Relaxed structures from a DFT study of P on Zr's site in ZrO2 (P42/nmc)

They can include metastable forms and reference structures, such as a clean host or a free molecule. Learned potentials proposed many of the starting structures, and made any amorphous part.

A periodic cell (O40PZr19, charge +1), relaxed in r2SCAN:
60
Lattice="3.6008 7.2017 -5.2272 3.6008 7.2017 5.2272 7.2017 -3.6008 -5.2272" pbc="T T T"
O 9.996 2.865 -8.067
O 10.009 6.057 -8.039
O 8.068 4.418 -7.631
Zr 6.331 4.471 -6.594
Zr 9.929 4.488 -6.443
O 6.285 6.237 -5.577
O 9.881 2.606 -5.453
O 6.33 2.794 -5.453
O 9.837 6.384 -5.45
O 13.424 9.938 -5.443
O 7.985 0.899 -5.02
O 8.225 4.499 -5.02
O 11.871 8.007 -5.006
O 7.989 8.142 -4.848
Zr 8.141 -0.889 -3.952
Zr 4.492 6.176 -3.983
Zr 8.064 6.285 -3.952
Zr 8.114 10.025 -3.982
Zr 4.517 2.66 -3.893
Zr 8.101 2.7 -3.923
Zr 11.584 6.31 -3.863
Zr 11.705 9.899 -3.925
O 2.661 2.583 -2.993
O 6.278 5.902 -3.05
O 6.327 10.297 -3.047
O 9.903 2.578 -2.828
O 6.304 2.819 -2.827
O 9.8 6.546 -2.813
O 9.811 9.735 -2.841
O 8.012 0.925 -2.394
O 4.42 4.432 -2.395
O 8.2 4.476 -2.394
O 11.741 8.185 -2.404
O 8.187 11.772 -2.395
O 4.564 0.88 -2.268
O 4.972 8.134 -2.143
O 7.632 8.065 -2.145
Zr 2.674 4.527 -1.368
Zr 6.316 4.52 -1.405
Zr 6.292 11.683 -1.402
Zr 2.701 0.899 -1.307
Zr 6.332 0.928 -1.253
Zr 9.878 4.47 -1.251
P 6.303 8.099 -1.307
Zr 9.883 8.115 -1.215
O 6.266 6.768 -0.471
O 6.337 9.426 -0.466
O 2.723 2.762 -0.346
O 6.389 2.663 -0.216
O 9.976 6.217 -0.225
O 4.747 4.603 0.194
O 7.939 4.595 0.22
O 7.857 11.594 0.196
O 1.02 0.857 0.382
O 4.102 8.123 0.435
O 8.503 8.075 0.431
Zr 4.491 6.335 1.335
Zr 8.229 6.289 1.365
O 6.347 6.415 2.23
O 4.442 8.119 2.959

A periodic cell (O40PZr19, atomic moments summing to 0.7 μB), relaxed in r2SCAN:
60
Lattice="3.6008 7.2017 -5.2272 3.6008 7.2017 5.2272 7.2017 -3.6008 -5.2272" pbc="T T T"
O 9.907 2.83 -8.089
O 8.085 4.527 -7.601
Zr 6.318 4.49 -6.553
Zr 9.81 4.515 -6.519
O 6.202 6.268 -5.558
O 6.319 2.744 -5.48
O 9.998 2.73 -5.468
O 13.462 9.942 -5.483
O 9.998 6.307 -5.443
O 8.057 8.05 -5.058
O 8.164 0.958 -4.961
O 4.306 4.408 -4.991
O 8.17 4.527 -5.002
O 11.751 8.158 -4.95
Zr 4.478 6.214 -3.957
Zr 11.7 9.989 -3.954
Zr 8.168 -0.824 -3.936
Zr 4.542 2.663 -3.902
Zr 8.1 2.744 -3.903
Zr 8.084 6.342 -3.852
Zr 11.687 6.427 -3.864
Zr 8.105 9.8 -3.937
O 6.282 5.992 -3.025
O 6.349 10.209 -3.003
O 2.703 2.602 -2.948
O 9.877 2.612 -2.869
O 6.293 2.805 -2.865
O 9.906 9.947 -2.874
O 6.367 -1.025 -2.844
O 9.904 6.276 -2.832
O 8.146 8.097 -2.524
O 4.576 0.886 -2.374
O 8.024 0.923 -2.36
O 4.411 4.485 -2.353
O 11.706 8.103 -2.359
O 8.147 4.468 -2.335
O 8.152 11.828 -2.317
O 4.678 8.108 -2.039
Zr 2.715 0.866 -1.363
Zr 6.267 4.552 -1.362
Zr 9.769 8.128 -1.353
Zr 6.282 11.687 -1.369
Zr 6.32 0.898 -1.253
Zr 2.669 4.523 -1.266
Zr 9.909 4.532 -1.265
P 5.724 8.11 -0.835
O 6.042 6.474 -0.429
O 6.017 9.757 -0.415
O 2.676 2.681 -0.331
O 6.319 2.684 -0.266
O 9.948 6.327 -0.241
O 7.979 4.607 0.243
O 4.559 4.455 0.267
O 8.245 8.12 0.274
O 0.907 0.897 0.443
O 4.621 8.106 0.405
Zr 8.217 6.369 1.318
Zr 4.497 6.178 1.363
O 6.361 6.378 2.249
O 4.471 8.041 2.969

A periodic cell (O96PZr47, charge +1), relaxed in r2SCAN:
144
Lattice="0 -7.2017 10.4544 7.2017 -10.8025 0 7.2017 10.8025 0" pbc="T T T"
O 8.102 -6.274 0.231
O 4.506 -2.729 0.237
O 4.509 4.53 0.23
O 8.101 8.078 0.235
O 4.516 -6.328 0.288
O 8.08 -2.682 0.305
O 11.726 -2.679 0.304
O 8.09 0.898 0.272
O 11.717 0.898 0.27
O 8.088 4.476 0.287
O 0.955 0.905 0.364
O 4.459 0.901 0.363
Zr 8.139 -8.04 1.278
Zr 4.512 -4.515 1.3
Zr 8.094 -4.495 1.294
Zr 11.717 -4.492 1.295
Zr 0.935 -0.953 1.279
Zr 4.468 -0.955 1.282
Zr 8.064 -0.876 1.338
Zr 11.742 -0.874 1.34
Zr 8.069 2.669 1.336
Zr 11.737 2.67 1.339
Zr 4.473 2.764 1.269
Zr 8.095 6.288 1.299
O 9.908 -7.733 2.207
O 2.7 -1.274 2.212
O 6.306 -4.504 2.34
O 9.903 -4.521 2.348
O 9.904 -0.894 2.322
O 9.903 2.697 2.331
O 6.302 6.303 2.338
O 6.394 -8.28 2.378
O 2.704 -4.485 2.356
O 6.212 -0.725 2.386
O 13.596 -0.725 2.386
O 6.213 2.527 2.38
O 4.528 -6.357 2.884
O 8.043 -6.264 2.878
O 0.838 -2.75 2.873
O 4.566 -2.748 2.873
O 8.079 -2.643 2.889
O 11.728 -2.645 2.887
O 8.116 0.9 2.896
O 11.691 0.901 2.895
O 4.566 4.545 2.878
O 8.08 4.45 2.881
O 8.581 -9.899 3.084
O 4.025 0.886 3.084
Zr 9.908 -6.307 3.849
Zr 2.701 -2.706 3.846
Zr 2.703 -6.32 3.944
Zr 6.292 -6.28 3.921
Zr 6.314 -2.725 3.92
Zr 9.903 -2.69 3.942
Zr 13.492 -2.723 3.92
P 2.703 0.898 3.929
Zr 9.903 0.899 3.889
Zr 6.318 4.518 3.92
Zr 6.302 -9.9 4.005
Zr 6.304 0.896 4.005
O 9.913 -8.58 4.775
O 2.693 -0.423 4.781
O 2.696 -4.505 4.912
O 9.911 -4.503 4.917
O 6.253 -11.783 4.974
O 6.246 -8.019 4.975
O 6.303 -4.503 4.988
O 13.506 -4.504 4.984
O 6.36 -0.986 4.975
O 9.903 -0.875 4.965
O 9.906 2.67 4.963
O 6.353 2.779 4.975
O 4.585 -9.904 5.48
O 8.261 -6.384 5.475
O 11.549 -6.386 5.474
O 4.438 -6.272 5.52
O 8.17 -2.735 5.513
O 11.648 -2.731 5.513
O 1.057 -2.621 5.464
O 4.344 -2.621 5.463
O 8.022 0.899 5.481
O 8.161 4.526 5.519
O 7.718 -9.897 5.638
O 4.887 0.895 5.637
Zr 4.496 -8.091 6.528
Zr 0.92 -4.455 6.522
Zr 4.481 -4.456 6.528
Zr 8.125 -4.544 6.532
Zr 11.682 -4.546 6.525
Zr 8.114 -0.918 6.526
Zr 11.7 -0.917 6.527
Zr 8.108 2.711 6.531
Zr 8.041 -11.673 6.564
Zr 8.042 -8.13 6.579
Zr 11.766 -8.136 6.57
Zr 4.565 -0.876 6.572
O 9.902 -11.697 7.486
O 9.907 -8.129 7.487
O 2.699 -4.46 7.544
O 6.274 -11.719 7.604
O 2.703 -8.091 7.555
O 6.275 -8.084 7.616
O 9.906 -4.553 7.569
O 6.306 -4.499 7.557
O 13.5 -4.503 7.557
O 6.335 -0.925 7.607
O 9.905 -0.896 7.572
O 6.329 2.711 7.612
O 8.084 -13.495 8.086
O 4.498 -9.901 8.089
O 0.905 -6.279 8.144
O 4.495 -6.267 8.145
O 8.088 -6.317 8.113
O 11.721 -6.317 8.112
O 4.517 -2.692 8.086
O 8.125 -2.733 8.115
O 11.685 -2.726 8.115
O 8.111 0.899 8.088
O 8.099 -9.903 8.157
O 4.509 0.888 8.157
Zr 6.284 -13.511 9.144
Zr 2.703 -9.929 9.119
Zr 9.904 -6.299 9.141
Zr 2.699 -2.678 9.102
Zr 6.32 -2.705 9.144
Zr 6.282 -9.903 9.167
Zr 9.906 -9.878 9.157
Zr 2.699 -6.305 9.159
Zr 6.294 -6.302 9.167
Zr 13.509 -6.298 9.164
Zr 9.904 -2.721 9.168
Zr 6.33 0.902 9.168
O 2.704 -8.116 10.143
O 2.707 -4.478 10.129
O 6.321 -15.304 10.2
O 6.294 -11.709 10.194
O 9.904 -11.682 10.158
O 6.279 -8.103 10.217
O 9.903 -8.092 10.164
O 13.535 -8.1 10.215
O 6.284 -4.501 10.199
O 9.904 -4.522 10.19
O 6.313 -0.903 10.196
O 9.902 -0.923 10.191

A periodic cell (O96PZr47, charge -1), relaxed in r2SCAN:
144
Lattice="0 -7.2017 10.4544 7.2017 -10.8025 0 7.2017 10.8025 0" pbc="T T T"
O 4.45 0.868 0.148
O 4.491 -2.685 0.25
O 4.5 4.478 0.249
O 4.512 -6.293 0.258
O 8.095 -6.28 0.263
O 8.119 -2.704 0.257
O 11.717 -2.717 0.299
O 8.12 0.895 0.26
O 11.729 0.901 0.266
O 8.096 4.478 0.259
O 8.081 8.052 0.254
O 0.867 0.89 0.4
Zr 8.124 -8.064 1.329
Zr 4.514 -4.471 1.29
Zr 8.112 -4.494 1.324
Zr 11.716 -4.547 1.309
Zr 0.925 -0.986 1.276
Zr 4.473 -0.858 1.34
Zr 8.082 -0.908 1.299
Zr 11.717 -0.907 1.307
Zr 4.505 2.617 1.294
Zr 8.093 2.68 1.294
Zr 11.69 2.715 1.293
Zr 8.101 6.259 1.313
O 9.95 -7.817 2.217
O 6.268 -8.122 2.338
O 2.704 -4.521 2.313
O 6.301 -4.486 2.324
O 2.685 -1.072 2.29
O 6.301 -1.027 2.33
O 9.883 -0.872 2.31
O 13.553 -0.741 2.345
O 9.877 2.709 2.323
O 6.312 2.823 2.327
O 6.315 6.338 2.34
O 9.918 -4.527 2.365
O 4.636 0.91 2.653
O 4.507 -6.308 2.87
O 8.065 -6.274 2.881
O 4.507 -2.754 2.896
O 0.86 -2.704 2.901
O 8.146 -2.735 2.873
O 11.718 -2.629 2.887
O 8.03 0.906 2.87
O 11.635 0.914 2.867
O 8.123 4.55 2.89
O 4.546 4.6 2.903
O 8.164 -9.587 3.123
Zr 6.161 -9.911 3.904
Zr 2.726 -6.261 3.916
Zr 6.304 -6.324 3.919
Zr 9.922 -6.287 3.859
Zr 2.7 -2.669 3.863
Zr 6.321 -2.707 3.916
Zr 9.918 -2.696 3.919
Zr 6.178 0.89 3.899
Zr 9.814 0.904 3.905
Zr 6.326 4.463 3.89
Zr 13.487 -2.748 3.979
P 9.358 -9.698 4.225
O 9.6 -8.184 4.788
O 6.293 -11.682 4.949
O 6.374 -4.543 4.932
O 6.416 -0.882 4.918
O 9.939 -0.897 4.927
O 9.928 2.721 4.927
O 6.359 -8.125 4.988
O 13.368 -4.59 4.957
O 2.741 -4.456 4.958
O 9.934 -4.486 4.95
O 6.331 2.7 4.968
O 2.689 -1.256 5.262
O 8.274 -9.984 5.509
O 4.528 -9.894 5.471
O 11.536 -6.426 5.496
O 4.522 -6.301 5.465
O 8.139 -6.287 5.517
O 0.676 -2.796 5.534
O 4.745 -2.719 5.514
O 8.135 -2.699 5.491
O 11.725 -2.717 5.518
O 4.648 0.865 5.548
O 8.203 0.912 5.513
O 8.129 4.506 5.506
Zr 4.504 -8.095 6.507
Zr 11.696 -4.573 6.506
Zr 4.523 -4.495 6.514
Zr 8.114 -4.485 6.505
Zr 4.459 -0.926 6.523
Zr 8.086 -0.895 6.524
Zr 11.728 -0.913 6.525
Zr 8.126 2.69 6.523
Zr 8.176 -11.836 6.582
Zr 11.791 -8.177 6.572
Zr 8.093 -8.05 6.576
Zr 0.903 -4.543 6.577
O 2.716 -8.102 7.548
O 9.931 -8.114 7.494
O 9.912 -0.912 7.546
O 6.313 -11.733 7.574
O 6.281 -8.101 7.577
O 2.716 -4.529 7.552
O 6.326 -4.525 7.563
O 9.901 -4.544 7.564
O 13.502 -4.505 7.574
O 6.302 -0.923 7.572
O 6.346 2.69 7.591
O 9.923 -11.66 7.709
O 8.141 -13.503 8.114
O 4.508 -9.916 8.086
O 8.093 -9.878 8.105
O 8.111 -6.378 8.109
O 4.511 -6.308 8.052
O 11.74 -6.312 8.113
O 4.488 -2.736 8.101
O 8.109 -2.717 8.105
O 11.7 -2.72 8.106
O 4.512 0.922 8.146
O 8.109 0.882 8.108
O 0.899 -6.301 8.155
Zr 6.297 -13.496 9.139
Zr 2.718 -9.927 9.129
Zr 6.299 -9.901 9.145
Zr 2.736 -6.314 9.119
Zr 6.294 -6.324 9.121
Zr 9.93 -6.31 9.129
Zr 6.297 -2.725 9.131
Zr 9.912 -2.709 9.128
Zr 9.895 -9.929 9.162
Zr 13.513 -6.303 9.201
Zr 2.729 -2.7 9.201
Zr 6.309 0.863 9.157
O 2.632 -8.117 10.145
O 2.653 -4.528 10.149
O 6.314 -15.289 10.181
O 6.298 -11.692 10.177
O 9.916 -11.708 10.246
O 6.324 -8.098 10.182
O 9.939 -8.103 10.152
O 13.503 -8.134 10.188
O 6.294 -4.537 10.17
O 9.922 -4.511 10.163
O 6.289 -0.937 10.182
O 9.904 -0.913 10.161

A periodic cell (O96PZr47, atomic moments summing to 0.7 μB), relaxed in r2SCAN:
144
Lattice="0 -7.2017 10.4544 7.2017 -10.8025 0 7.2017 10.8025 0" pbc="T T T"
O 4.503 -2.686 0.246
O 4.458 0.879 0.158
O 4.507 -6.292 0.279
O 8.099 -6.288 0.255
O 8.112 -2.703 0.277
O 11.724 -2.721 0.304
O 8.144 0.894 0.266
O 11.709 0.892 0.276
O 4.501 4.467 0.253
O 8.107 4.48 0.273
O 8.061 8.068 0.263
O 0.88 0.901 0.415
Zr 8.133 -8.043 1.315
Zr 11.719 -4.56 1.304
Zr 4.511 -4.462 1.302
Zr 8.098 -4.497 1.313
Zr 0.922 -0.964 1.31
Zr 4.498 -0.856 1.329
Zr 8.096 -0.9 1.3
Zr 11.714 -0.919 1.312
Zr 4.492 2.619 1.31
Zr 8.096 2.678 1.31
Zr 11.709 2.7 1.312
Zr 8.102 6.274 1.318
O 9.928 -7.836 2.236
O 2.716 -1.168 2.232
O 2.706 -4.47 2.34
O 6.305 -4.51 2.343
O 9.904 -4.538 2.333
O 9.886 -0.891 2.329
O 9.886 2.694 2.333
O 6.301 2.789 2.35
O 6.311 6.31 2.347
O 6.323 -8.232 2.362
O 6.312 -0.987 2.354
O 13.522 -0.775 2.368
O 4.578 0.893 2.688
O 4.522 -6.344 2.873
O 8.047 -6.298 2.888
O 4.535 -2.758 2.896
O 0.846 -2.708 2.894
O 8.128 -2.735 2.885
O 11.72 -2.661 2.898
O 8.034 0.905 2.88
O 11.633 0.907 2.882
O 8.127 4.533 2.889
O 4.534 4.584 2.918
O 8.26 -9.904 3.178
Zr 6.159 -9.908 3.923
Zr 2.727 -6.291 3.923
Zr 6.29 -6.279 3.949
Zr 9.906 -6.346 3.866
Zr 2.703 -2.658 3.863
Zr 6.329 -2.677 3.892
Zr 9.919 -2.714 3.924
Zr 6.159 0.903 3.892
Zr 9.81 0.899 3.905
Zr 6.329 4.48 3.894
Zr 13.492 -2.731 3.955
P 9.297 -9.905 4.387
O 9.608 -8.276 4.828
O 2.414 -0.73 4.826
O 2.738 -4.504 4.931
O 9.923 -4.499 4.939
O 9.933 2.698 4.943
O 6.346 -11.711 4.985
O 6.342 -8.102 4.979
O 6.246 -4.459 4.966
O 13.448 -4.549 4.979
O 6.323 -0.906 4.967
O 9.924 -0.903 4.951
O 6.321 2.712 4.972
O 4.555 -9.91 5.478
O 11.54 -6.408 5.502
O 4.516 -6.294 5.482
O 8.105 -6.252 5.5
O 0.91 -2.757 5.503
O 8.119 -2.692 5.494
O 11.716 -2.716 5.518
O 4.355 -2.596 5.483
O 4.633 0.901 5.536
O 8.163 0.901 5.511
O 8.129 4.492 5.511
O 8.172 -9.907 5.597
Zr 4.498 -8.09 6.515
Zr 11.684 -4.559 6.518
Zr 8.108 -4.461 6.54
Zr 4.477 -4.45 6.494
Zr 8.119 -0.888 6.53
Zr 11.698 -0.915 6.534
Zr 8.112 2.684 6.533
Zr 8.076 -11.819 6.593
Zr 11.775 -8.152 6.574
Zr 8.084 -7.992 6.585
Zr 0.889 -4.538 6.552
Zr 4.572 -0.854 6.564
O 9.918 -11.703 7.515
O 2.707 -8.095 7.549
O 9.918 -8.115 7.52
O 6.273 -11.728 7.596
O 6.277 -8.088 7.59
O 2.692 -4.484 7.551
O 6.301 -4.506 7.559
O 9.897 -4.538 7.57
O 13.495 -4.498 7.575
O 6.33 -0.909 7.594
O 9.908 -0.909 7.57
O 6.33 2.69 7.603
O 8.096 -13.476 8.114
O 4.498 -9.902 8.091
O 8.081 -9.91 8.135
O 4.492 -6.286 8.053
O 8.103 -6.344 8.112
O 11.729 -6.307 8.121
O 4.517 -2.718 8.098
O 8.109 -2.723 8.114
O 11.686 -2.723 8.115
O 4.509 0.889 8.14
O 8.108 0.892 8.115
O 0.889 -6.291 8.156
Zr 2.713 -9.91 9.145
Zr 9.886 -9.917 9.139
Zr 2.721 -6.314 9.124
Zr 6.271 -6.313 9.121
Zr 2.719 -2.716 9.147
Zr 6.272 -13.5 9.156
Zr 6.287 -9.895 9.163
Zr 9.921 -6.305 9.156
Zr 13.503 -6.3 9.201
Zr 6.303 -2.736 9.16
Zr 9.904 -2.706 9.158
Zr 6.316 0.877 9.187
O 2.628 -8.105 10.14
O 2.66 -4.52 10.146
O 6.294 -15.291 10.2
O 6.297 -11.695 10.192
O 9.917 -11.713 10.162
O 6.321 -8.087 10.193
O 9.929 -8.118 10.161
O 13.502 -8.117 10.203
O 6.31 -4.539 10.187
O 9.929 -4.507 10.18
O 6.293 -0.937 10.191
O 9.897 -0.903 10.184

A periodic cell (O40PZr19, charge -1), relaxed in r2SCAN:
60
Lattice="3.6008 7.2017 -5.2272 3.6008 7.2017 5.2272 7.2017 -3.6008 -5.2272" pbc="T T T"
O 9.81 2.381 -8.282
O 8.117 4.438 -7.655
Zr 6.344 4.504 -6.563
Zr 9.892 4.605 -6.484
O 9.856 2.682 -5.599
O 6.322 6.27 -5.55
O 13.523 9.922 -5.583
O 6.4 2.769 -5.525
O 9.805 6.419 -5.431
O 8.052 0.855 -4.983
O 4.398 4.459 -5.011
O 8.142 4.526 -4.981
O 11.85 7.998 -5.024
O 7.913 8.143 -4.721
O 5.05 0.893 -4.647
Zr 8.12 2.67 -3.97
Zr 4.422 6.33 -3.983
Zr 11.617 9.852 -3.971
Zr 8.082 10.064 -4.007
Zr 8.053 -0.988 -3.896
Zr 4.494 2.699 -3.877
Zr 7.999 6.289 -3.897
Zr 11.541 6.308 -3.862
O 2.616 2.657 -3.001
O 9.959 2.657 -2.965
O 6.197 6.02 -2.968
O 6.281 10.147 -2.998
O 6.356 2.808 -2.874
O 9.833 9.771 -2.895
O 6.277 -0.774 -2.784
O 9.799 6.352 -2.814
O 4.075 8.011 -2.691
O 8.121 1.006 -2.356
O 8.145 4.481 -2.381
O 11.605 8.019 -2.37
O 8.178 11.715 -2.394
O 4.449 4.341 -2.325
O 4.51 1.074 -2.183
O 7.945 7.959 -1.999
Zr 6.362 0.927 -1.357
Zr 2.609 4.525 -1.43
Zr 6.293 4.507 -1.403
Zr 9.893 4.471 -1.359
Zr 6.375 11.603 -1.359
Zr 2.701 0.943 -1.292
P 6.478 8.1 -1.291
Zr 9.874 8.079 -1.18
O 6.689 9.532 -0.405
O 6.292 2.654 -0.26
O 2.824 2.796 -0.35
O 6.549 6.729 -0.286
O 9.948 6.161 -0.205
O 1.061 0.91 0.162
O 7.971 4.498 0.221
O 4.778 4.676 0.223
O 4.266 8.173 0.252
Zr 8.13 6.279 1.288
Zr 4.539 6.43 1.272
O 6.342 6.388 2.316
O 4.473 8.123 2.833

A periodic cell (O40PZr19, charge +1), relaxed in HSE06:
60
Lattice="3.6008 7.2017 -5.2272 3.6008 7.2017 5.2272 7.2017 -3.6008 -5.2272" pbc="T T T"
O 9.996 2.864 -8.081
O 10.013 6.05 -8.046
O 8.069 4.416 -7.619
Zr 6.332 4.466 -6.597
Zr 9.921 4.488 -6.435
O 6.286 6.234 -5.589
O 9.88 2.608 -5.467
O 6.33 2.79 -5.466
O 9.832 6.382 -5.459
O 13.422 9.937 -5.454
O 7.984 0.902 -5.007
O 8.225 4.495 -5.007
O 11.871 8.009 -4.992
O 7.982 8.143 -4.835
Zr 8.147 -0.886 -3.953
Zr 4.492 6.172 -3.985
Zr 8.062 6.284 -3.954
Zr 8.114 10.028 -3.984
Zr 4.518 2.657 -3.892
Zr 8.103 2.699 -3.923
Zr 11.578 6.31 -3.861
Zr 11.705 9.9 -3.923
O 6.277 5.886 -3.063
O 6.331 10.314 -3.06
O 2.659 2.578 -3.007
O 9.812 9.736 -2.853
O 9.9 2.579 -2.839
O 6.306 2.82 -2.839
O 9.796 6.553 -2.819
O 8.014 0.926 -2.379
O 4.421 4.426 -2.386
O 8.195 4.474 -2.381
O 11.74 8.186 -2.392
O 8.187 11.777 -2.387
O 4.568 0.882 -2.256
O 4.977 8.137 -2.14
O 7.628 8.061 -2.139
Zr 2.674 4.531 -1.37
Zr 6.314 4.515 -1.412
Zr 6.293 11.688 -1.411
Zr 2.702 0.899 -1.307
P 6.302 8.098 -1.307
Zr 6.336 0.926 -1.249
Zr 9.871 4.472 -1.249
Zr 9.889 8.111 -1.206
O 6.263 6.772 -0.476
O 6.339 9.423 -0.473
O 2.722 2.764 -0.36
O 6.39 2.664 -0.227
O 9.981 6.217 -0.232
O 4.755 4.606 0.202
O 7.939 4.592 0.234
O 7.851 11.592 0.202
O 1.027 0.856 0.393
O 4.087 8.127 0.446
O 8.518 8.073 0.445
Zr 4.489 6.342 1.335
Zr 8.232 6.288 1.367
O 6.348 6.423 2.218
O 4.439 8.118 2.972

A periodic cell (O40PZr19, net moment 1 μB), relaxed in HSE06:
60
Lattice="3.6008 7.2017 -5.2272 3.6008 7.2017 5.2272 7.2017 -3.6008 -5.2272" pbc="T T T"
O 9.905 2.838 -8.107
O 8.084 4.527 -7.588
Zr 6.315 4.485 -6.56
Zr 9.799 4.519 -6.515
O 6.193 6.262 -5.573
O 6.321 2.745 -5.496
O 9.989 2.731 -5.482
O 9.994 6.312 -5.453
O 13.458 9.943 -5.499
O 4.291 4.398 -4.986
O 8.173 4.528 -4.991
O 8.052 8.051 -5.049
O 8.171 0.959 -4.947
O 11.746 8.164 -4.938
Zr 4.474 6.204 -3.965
Zr 11.703 9.997 -3.958
Zr 8.171 -0.822 -3.94
Zr 4.548 2.66 -3.898
Zr 8.104 2.746 -3.904
Zr 11.689 6.433 -3.865
Zr 8.111 9.798 -3.938
Zr 8.091 6.345 -3.849
O 2.707 2.597 -2.96
O 6.281 5.987 -3.039
O 6.351 10.213 -3.014
O 6.373 -1.025 -2.851
O 9.878 2.612 -2.883
O 6.298 2.808 -2.878
O 9.913 9.956 -2.89
O 9.912 6.266 -2.841
O 8.192 8.098 -2.536
O 4.578 0.882 -2.364
O 11.713 8.096 -2.35
O 8.027 0.924 -2.347
O 4.409 4.486 -2.344
O 8.143 4.472 -2.325
O 8.149 11.831 -2.312
O 4.664 8.114 -2.006
Zr 2.718 0.864 -1.364
Zr 6.262 4.555 -1.369
Zr 9.783 8.123 -1.352
Zr 6.278 11.687 -1.376
Zr 6.321 0.9 -1.251
Zr 2.669 4.525 -1.262
Zr 9.909 4.53 -1.27
P 5.705 8.112 -0.81
O 6.005 6.472 -0.435
O 5.993 9.757 -0.419
O 2.669 2.68 -0.343
O 6.317 2.686 -0.281
O 9.949 6.321 -0.249
O 4.556 4.453 0.276
O 7.973 4.615 0.253
O 8.282 8.119 0.295
O 4.609 8.108 0.419
O 0.909 0.894 0.465
Zr 8.227 6.37 1.327
Zr 4.501 6.173 1.362
O 6.364 6.379 2.238
O 4.476 8.034 2.987

A periodic cell (O40PZr19, charge -1), relaxed in HSE06:
60
Lattice="3.6008 7.2017 -5.2272 3.6008 7.2017 5.2272 7.2017 -3.6008 -5.2272" pbc="T T T"
O 9.947 2.813 -8.104
O 8.074 4.527 -7.569
Zr 6.311 4.486 -6.523
Zr 9.786 4.565 -6.523
O 6.363 2.718 -5.508
O 9.921 2.779 -5.517
O 6.193 6.257 -5.477
O 9.985 6.328 -5.474
O 13.576 9.852 -5.535
O 4.392 4.35 -5.021
O 8.133 4.562 -4.962
O 8.025 8.055 -5.038
O 8.184 0.956 -4.931
O 11.663 8.179 -4.921
Zr 4.482 6.144 -4.003
Zr 8.109 -0.859 -3.924
Zr 4.561 2.619 -3.872
Zr 8.133 2.744 -3.931
Zr 11.65 6.409 -3.879
Zr 8.125 9.81 -3.94
Zr 11.735 9.94 -3.903
Zr 8.029 6.366 -3.812
O 2.682 2.648 -3.02
O 6.352 10.178 -3.045
O 6.264 -0.894 -2.892
O 9.904 2.64 -2.912
O 6.321 2.716 -2.896
O 6.237 6.097 -2.923
O 9.887 6.211 -2.869
O 9.924 10.005 -2.898
O 8.255 8.118 -2.552
O 4.428 4.454 -2.362
O 11.69 8.097 -2.351
O 8.174 11.814 -2.361
O 8.053 0.926 -2.335
O 4.51 0.966 -2.339
O 8.108 4.464 -2.299
O 4.541 8.46 -2.081
Zr 6.314 11.729 -1.447
Zr 2.686 0.856 -1.326
Zr 6.3 0.911 -1.301
Zr 6.248 4.528 -1.347
Zr 9.912 4.504 -1.267
Zr 9.816 8.11 -1.328
Zr 2.673 4.516 -1.239
P 5.739 8.369 -0.991
O 5.96 9.892 -0.456
O 2.574 2.66 -0.382
O 6.254 2.723 -0.269
O 10.01 6.325 -0.302
O 6.294 5.98 -0.005
O 4.319 4.444 0.259
O 8.311 4.48 0.304
O 4.668 8.076 0.305
O 8.271 8.099 0.299
O 0.876 0.861 0.448
Zr 4.593 6.183 1.33
Zr 8.075 6.313 1.262
O 6.359 6.381 2.424
O 4.487 8.053 2.936

A periodic cell (O40PZr19, net moment 1 μB), relaxed in HSE06:
60
Lattice="3.6008 7.2017 -5.2272 3.6008 7.2017 5.2272 7.2017 -3.6008 -5.2272" pbc="T T T"
O 9.98 2.81 -8.083
O 8.029 4.395 -7.718
Zr 6.367 4.47 -6.606
Zr 9.967 4.486 -6.464
O 6.271 6.238 -5.606
O 6.305 2.788 -5.486
O 9.862 2.535 -5.361
O 9.831 6.445 -5.364
O 13.42 9.947 -5.443
O 7.936 0.897 -4.99
O 8.184 4.493 -5.02
O 11.916 7.999 -4.987
O 7.923 8.149 -4.825
Zr 4.492 6.177 -3.973
Zr 8.072 6.274 -3.967
Zr 8.122 10.028 -3.99
Zr 8.145 -0.881 -3.945
Zr 4.519 2.655 -3.886
Zr 8.129 2.709 -3.93
Zr 11.56 6.313 -3.85
Zr 11.701 9.902 -3.931
O 6.277 5.877 -3.072
O 6.343 10.341 -3.078
O 2.662 2.56 -3.025
O 6.309 2.824 -2.854
O 9.804 9.703 -2.869
O 6.403 -1.088 -2.823
O 9.91 2.589 -2.802
O 9.781 6.533 -2.785
O 8.032 0.929 -2.366
O 4.415 4.415 -2.366
O 8.198 4.466 -2.403
O 11.724 8.172 -2.381
O 8.205 11.775 -2.373
O 4.567 0.895 -2.242
O 5.04 8.165 -2.2
O 7.664 8.064 -2.143
Zr 6.316 4.504 -1.424
Zr 2.659 4.553 -1.358
Zr 6.307 11.688 -1.397
Zr 2.701 0.906 -1.314
Zr 6.344 0.894 -1.259
Zr 9.865 4.471 -1.258
P 6.327 8.108 -1.333
Zr 9.872 8.102 -1.203
O 6.274 6.785 -0.507
O 6.371 9.433 -0.505
O 2.701 2.775 -0.37
O 6.395 2.638 -0.237
O 9.964 6.206 -0.22
O 4.8 4.602 0.208
O 7.929 4.596 0.19
O 7.84 11.599 0.224
O 1.013 0.858 0.402
O 4.116 8.133 0.476
O 8.505 8.069 0.451
Zr 4.471 6.343 1.325
Zr 8.221 6.276 1.368
O 6.343 6.453 2.2
O 4.435 8.133 2.991
